Relaxed structures: TiPd3

In TiPd3, every Pd atom was replaced by Zn, Rh or Pt. Each began in the structure of TiPd3, and the atoms and the lattice relaxed within its symmetry.

TiRh3 (Pm-3m), held on the lattice of TiPd3, relaxed in PBEsol (Quantum ESPRESSO):
{"group": "Pm-3m", "cell": {"a": 3.869}, "sites": [["Rh", "3c", 0, 0.5, 0.5], ["Ti", "1a", 0, 0, 0]]}
